Relaxed structures: Si2CGe

Films of Si2CGe with (010) faces were cut to different thicknesses. Each has the bulk's composition, and bare surfaces. Indices refer to the conventional cell of the ordered crystal (Cm). The in-plane lattice was held at the bulk's, and all atoms relaxed.

Si2CGe (Cm), relaxed in r2SCAN (VASP):
{"group": "Cm", "cell": {"a": 8.285, "b": 3.427, "c": 6.129, "beta": 132.44}, "sites": [["C", "2a", 0.172, 0, 0.9916], ["Ge", "2a", 0.1818, 0, 0.3373], ["Si", "2a", 0.2883, 0.5, 0.9932], ["Si", "2a", 0.3578, 0.5, 0.6779]]}

Si2CGe (Cm), relaxed in PBEsol (GPAW):
{"group": "Cm", "cell": {"a": 8.396, "b": 3.338, "c": 6.208, "beta": 132.4}, "sites": [["C", "2a", 0.3286, 0.5, 0.0082], ["Ge", "2a", 0.3222, 0.5, 0.6712], ["Si", "2a", 0.1374, 0, 0.3126], ["Si", "2a", 0.2118, 0, 0.0081]]}

The (010) surface of Si2CGe (Cm), 5.0 Å film, relaxed in r2SCAN (VASP):
12
Lattice="6.1349 -0.0014 0 -0.5351 6.1081 0 0 0 16.3212" pbc="T T F"
Si 3.818 1.831 6.263
Ge 1.448 3.996 6.277
Si 3.83 4.17 6.636
C 2.105 2.226 6.769
Ge 4.951 0.912 8.161
Si 1.255 1.302 8.161
Si 0.38 5.002 8.161
C 4.611 4.977 8.161
C 2.105 2.226 9.552
Si 3.83 4.17 9.685
Ge 1.448 3.996 10.044
Si 3.818 1.831 10.059

The (010) surface of Si2CGe (Cm), 5.0 Å film, relaxed in PBEsol (GPAW):
12
Lattice="6.2246 -0.0019 0 -0.5434 6.1836 0 0 0 16.3212" pbc="T T F"
Si 3.856 1.879 6.3
Ge 1.494 4.023 6.334
Si 3.907 4.253 6.633
C 2.121 2.224 6.778
Ge 5.02 0.92 8.161
Si 1.257 1.295 8.161
Si 0.368 5.059 8.161
C 4.688 5.059 8.161
C 2.121 2.224 9.543
Si 3.907 4.253 9.688
Si 3.856 1.879 10.021
Ge 1.494 4.023 9.987

The (010) surface of Si2CGe (Cm), 6.6 Å film, relaxed in r2SCAN (VASP):
16
Lattice="6.1349 -0.0014 0 -0.5351 6.1081 0 0 0 17.9818" pbc="T T F"
Si 4.183 4.455 6.173
Ge 1.722 3.919 6.5
Si 3.671 2.121 6.58
C 1.916 2.059 6.855
Ge 4.895 0.832 8.131
C 4.563 4.91 8.078
Si 0.328 4.956 8.108
Si 1.122 1.175 8.258
Si 3.922 4.228 9.724
C 1.763 1.857 9.904
Si 3.663 1.901 9.874
Ge 1.56 3.887 9.851
C 4.716 5.112 11.127
Si 0.336 5.176 11.402
Ge 5.057 0.864 11.481
Si 1.383 1.402 11.808

The (010) surface of Si2CGe (Cm), 6.6 Å film, relaxed in PBEsol (GPAW):
16
Lattice="6.2246 -0.0019 0 -0.5434 6.1836 0 0 0 17.9818" pbc="T T F"
Si 4.23 4.507 6.212
Ge 1.777 3.975 6.596
Si 3.726 2.175 6.666
C 1.949 2.079 6.862
Ge 4.98 0.815 8.15
Si 0.302 5.026 8.134
C 4.625 4.968 8.101
Si 1.137 1.182 8.247
Si 3.977 4.273 9.735
Si 3.686 1.933 9.847
Ge 1.596 3.908 9.832
C 1.784 1.877 9.881
C 4.79 5.17 11.12
Si 0.342 5.267 11.315
Ge 5.161 0.882 11.386
Si 1.389 1.416 11.77

The (010) surface of Si2CGe (Cm), 8.3 Å film, relaxed in r2SCAN (VASP):
20
Lattice="6.1349 -0.0014 0 -0.5351 6.1081 0 0 0 19.6423" pbc="T T F"
Si 4.215 4.464 6.266
Si 3.678 2.113 6.54
Ge 1.752 3.952 6.516
C 1.917 2.079 6.77
Ge 4.898 0.834 8.065
Si 0.346 4.994 8.075
Si 1.12 1.209 8.167
C 4.589 4.92 8.179
C 1.768 1.896 9.821
Si 3.685 1.881 9.821
Ge 1.567 3.935 9.821
Si 3.951 4.223 9.821
Si 1.12 1.209 11.475
C 4.589 4.92 11.463
Ge 4.898 0.834 11.578
Si 0.346 4.994 11.567
C 1.917 2.079 12.872
Si 3.678 2.113 13.102
Ge 1.752 3.952 13.127
Si 4.215 4.464 13.376

The (010) surface of Si2CGe (Cm), 8.3 Å film, relaxed in PBEsol (GPAW):
20
Lattice="6.2246 -0.0019 0 -0.5434 6.1836 0 0 0 19.6423" pbc="T T F"
Si 4.266 4.521 6.313
Si 3.729 2.166 6.634
Ge 1.798 3.998 6.602
C 1.949 2.1 6.783
Ge 4.989 0.827 8.087
Si 0.324 5.063 8.1
Si 1.142 1.219 8.172
C 4.653 4.986 8.205
C 1.796 1.913 9.821
Si 3.722 1.917 9.821
Ge 1.596 3.958 9.821
Si 4 4.27 9.821
C 4.653 4.986 11.437
Si 1.142 1.219 11.471
Si 0.324 5.063 11.542
Ge 4.989 0.827 11.555
C 1.949 2.1 12.859
Si 3.729 2.166 13.009
Ge 1.798 3.998 13.04
Si 4.266 4.521 13.329

The (010) surface of Si2CGe (Cm), 10.0 Å film, relaxed in r2SCAN (VASP):
24
Lattice="6.1349 -0.0014 0 -0.5351 6.1081 0 0 0 21.3029" pbc="T T F"
Si 4.207 4.481 6.247
Si 3.695 2.131 6.544
Ge 1.745 3.949 6.494
C 1.937 2.082 6.801
Si 0.342 4.998 8.043
Ge 4.924 0.852 8.054
Si 1.142 1.207 8.193
C 4.591 4.945 8.165
Si 3.709 1.906 9.789
Ge 1.566 3.938 9.766
Si 3.947 4.249 9.796
C 1.794 1.901 9.857
C 4.594 4.955 11.446
Ge 4.901 0.883 11.537
Si 1.147 1.196 11.507
Si 0.374 4.961 11.514
C 1.791 1.891 13.137
Si 3.942 4.26 13.11
Ge 1.589 3.907 13.249
Si 3.677 1.943 13.26
C 4.737 5.135 14.502
Ge 5.08 0.895 14.809
Si 0.36 5.186 14.759
Si 1.407 1.428 15.056

The (010) surface of Si2CGe (Cm), 10.0 Å film, relaxed in PBEsol (GPAW):
24
Lattice="6.2246 -0.0019 0 -0.5434 6.1836 0 0 0 21.3029" pbc="T T F"
Si 4.263 4.538 6.321
Si 3.747 2.181 6.643
Ge 1.792 4 6.588
C 1.967 2.101 6.805
Ge 5.014 0.841 8.078
Si 0.319 5.068 8.068
Si 1.163 1.217 8.187
C 4.655 5.006 8.219
C 1.822 1.927 9.842
Si 3.746 1.942 9.788
Ge 1.598 3.973 9.769
Si 4.001 4.298 9.831
Ge 4.982 0.88 11.534
Si 1.161 1.207 11.472
Si 0.362 5.035 11.515
C 4.663 5.018 11.461
C 1.814 1.915 13.083
Si 4.003 4.308 13.116
Si 3.703 1.975 13.235
Ge 1.63 3.934 13.225
C 4.807 5.192 14.498
Ge 5.176 0.907 14.715
Si 0.363 5.274 14.66
Si 1.422 1.447 14.982
